Cubic LaLuAl2O6 from first principles

This crystal was derived from LaYAl2O6 (Fm-3m; itself made from LaAlO3 by substitution) by replacing Y by Lu.

The geometry is from PBEsol (VASP, 520 eV cutoff) under symmetry constraints. Values from the machine-learned potential SevenNet-l3i5 follow a separate relaxation.

Computing times, on virtual CPUs of a shared server
Method | k-points | One run
PBEsol (VASP) | 6×6×6 | 59 s on 1 CPU
TPSS (VASP) | 6×6×6 | 5.2 min on 1 CPU
SevenNet-l3i5 | n/a | under 1 s on 1 CPU
One run is the wall time to compute the 10-atom cell from scratch, at fixed geometry with those k-points, plus any analysis of its bands, orbitals and charges, which differs between methods.

A machine-learned potential finds that this structure, once disturbed, distorts and gains at least 105 meV per atom.

The crystal is cubic (Fm-3m). Its primitive cell in fractional coordinates:
a, b, c = 5.257, 5.257, 5.257 Å; α, β, γ = 60°, 60°, 60°
O 0.5 0 0.5
O 0.5 0.5 0
O 0 0.5 0.5
O 0 0.5 0
O 0 0 0.5
O 0.5 0 0
Al 0.25 0.25 0.25
Al 0.75 0.75 0.75
Lu 0.5 0.5 0.5
La 0 0 0

Al has 6 O at 1.86 Å.

Property | Method and value
Band gap (eV) | PBEsol gives 3.19
Formation energy (eV/atom) | PBEsol gives −3.319, SevenNet-l3i5 gives −3.207
Volume per atom (Å³) | PBEsol gives 10.27, SevenNet-l3i5 gives 10.53
Bulk modulus (GPa) | PBEsol gives 214, SevenNet-l3i5 gives 200
Harmonic-mean electron mass (m_e) | PBEsol gives 0.475
Harmonic-mean hole mass (m_e) | PBEsol gives 0.77
Shear modulus (GPa) | PBEsol gives 144, SevenNet-l3i5 gives 119
Debye temperature from elasticity (K) | PBEsol gives 664, SevenNet-l3i5 gives 608
Highest TO phonon at Γ (cm⁻¹) | PBEsol gives 833, SevenNet-l3i5 gives 793

In PBEsol the gap is direct; the valence edge is mainly O p; the conduction edge is mainly Lu d and La d.

At 0 K, PBEsol finds it unstable, with imaginary vibration at the zone centre (down to 266i cm⁻¹).